Relaxed structures: YZnSn2

In YZnSn2, every Sn atom was replaced by Ga, In or Pb. Each began in the structure of YZnSn2, and the atoms and the lattice relaxed within its symmetry.

YZnGa2 (P4/nmm), unstable to distortion according to a learned potential, relaxed in PBEsol (VASP):
{"group": "P4/nmm", "origin": 2, "cell": {"a": 4.13, "c": 8.913}, "sites": [["Ga", "2b", 0.25, 0.75, 0.5], ["Ga", "2c", 0.25, 0.25, 0.1936], ["Y", "2c", 0.25, 0.25, 0.7574], ["Zn", "2a", 0.25, 0.75, 0]]}

YZnIn2 (P4/nmm), relaxed in PBEsol (VASP):
{"group": "P4/nmm", "origin": 2, "cell": {"a": 4.417, "c": 9.117}, "sites": [["In", "2b", 0.25, 0.75, 0.5], ["In", "2c", 0.25, 0.25, 0.1982], ["Y", "2c", 0.25, 0.25, 0.7747], ["Zn", "2a", 0.25, 0.75, 0]]}

YZnPb2 (P4/nmm), relaxed in PBEsol (VASP):
{"group": "P4/nmm", "origin": 2, "cell": {"a": 4.456, "c": 9.714}, "sites": [["Pb", "2b", 0.25, 0.75, 0.5], ["Pb", "2c", 0.25, 0.25, 0.1906], ["Y", "2c", 0.25, 0.25, 0.7623], ["Zn", "2a", 0.25, 0.75, 0]]}

YZnGa2 (P4/nmm), held on the lattice of YZnSn2, relaxed in r2SCAN (VASP):
{"group": "P4/nmm", "origin": 2, "cell": {"a": 4.337, "c": 9.891}, "sites": [["Ga", "2b", 0.25, 0.75, 0.5], ["Ga", "2c", 0.25, 0.25, 0.1625], ["Y", "2c", 0.25, 0.25, 0.7629], ["Zn", "2a", 0.25, 0.75, 0]]}

YZnGa2 (P4/nmm), held on the lattice of YZnSn2, relaxed in PBEsol (VASP):
{"group": "P4/nmm", "origin": 2, "cell": {"a": 4.306, "c": 9.664}, "sites": [["Ga", "2b", 0.25, 0.75, 0.5], ["Ga", "2c", 0.25, 0.25, 0.1718], ["Y", "2c", 0.25, 0.25, 0.7636], ["Zn", "2a", 0.25, 0.75, 0]]}
